Relaxed structures: ZrTiPd

In ZrTiPd, a fraction x of the Zr atoms was replaced by Hf. Every composition used one cell of 12 atoms with 4 of these sites, and the atoms and the lattice relaxed.

ZrTiPd (P4/mmm), relaxed in r2SCAN (VASP):
{"group": "P4/mmm", "cell": {"a": 3.188, "c": 10.641}, "sites": [["Pd", "1a", 0, 0, 0], ["Pd", "1d", 0.5, 0.5, 0.5], ["Ti", "2h", 0.5, 0.5, 0.1472], ["Zr", "2g", 0, 0, 0.3281]]}

ZrTiPd (P4/mmm), relaxed in PBEsol (Quantum ESPRESSO):
{"group": "P4/mmm", "cell": {"a": 3.175, "c": 10.42}, "sites": [["Pd", "1a", 0, 0, 0], ["Pd", "1d", 0.5, 0.5, 0.5], ["Ti", "2h", 0.5, 0.5, 0.1476], ["Zr", "2g", 0, 0, 0.3288]]}

HfZr3Ti4Pd4 (I4mm), relaxed in PBEsol (Quantum ESPRESSO):
{"group": "I4mm", "cell": {"a": 4.485, "c": 20.798}, "sites": [["Hf", "2a", 0, 0, 0.1651], ["Pd", "2a", 0, 0, 0.0001], ["Pd", "2a", 0, 0, 0.5005], ["Pd", "4b", 0, 0.5, 0.2481], ["Ti", "4b", 0, 0.5, 0.0749], ["Ti", "4b", 0, 0.5, 0.4265], ["Zr", "2a", 0, 0, 0.3354], ["Zr", "2a", 0, 0, 0.6642], ["Zr", "2a", 0, 0, 0.8356]]}

HfZrTi2Pd2 (I4/mmm), relaxed in PBEsol (Quantum ESPRESSO):
{"group": "I4/mmm", "cell": {"a": 4.484, "c": 20.714}, "sites": [["Hf", "4e", 0, 0, 0.1651], ["Pd", "2a", 0, 0, 0], ["Pd", "2b", 0, 0, 0.5], ["Pd", "4d", 0, 0.5, 0.25], ["Ti", "8g", 0, 0.5, 0.0747], ["Zr", "4e", 0, 0, 0.3355]]}

Hf3ZrTi4Pd4 (I4mm), relaxed in PBEsol (Quantum ESPRESSO):
{"group": "I4mm", "cell": {"a": 4.475, "c": 20.703}, "sites": [["Hf", "2a", 0, 0, 0.165], ["Hf", "2a", 0, 0, 0.3347], ["Hf", "2a", 0, 0, 0.6649], ["Pd", "2a", 0, 0, 0.0001], ["Pd", "2a", 0, 0, 0.5004], ["Pd", "4b", 0, 0.5, 0.2484], ["Ti", "4b", 0, 0.5, 0.0756], ["Ti", "4b", 0, 0.5, 0.4256], ["Zr", "2a", 0, 0, 0.8356]]}

HfTiPd (P4/mmm), relaxed in r2SCAN (VASP) (doubtful: two programs disagree under PBEsol):
{"group": "P4/mmm", "cell": {"a": 3.176, "c": 10.473}, "sites": [["Hf", "2g", 0, 0, 0.3305], ["Pd", "1a", 0, 0, 0], ["Pd", "1d", 0.5, 0.5, 0.5], ["Ti", "2h", 0.5, 0.5, 0.1515]]}

HfTiPd (P4/mmm), relaxed in PBEsol (Quantum ESPRESSO) (doubtful: two programs disagree under PBEsol):
{"group": "P4/mmm", "cell": {"a": 3.162, "c": 10.323}, "sites": [["Hf", "2h", 0.5, 0.5, 0.3301], ["Pd", "1b", 0, 0, 0.5], ["Pd", "1c", 0.5, 0.5, 0], ["Ti", "2g", 0, 0, 0.1508]]}
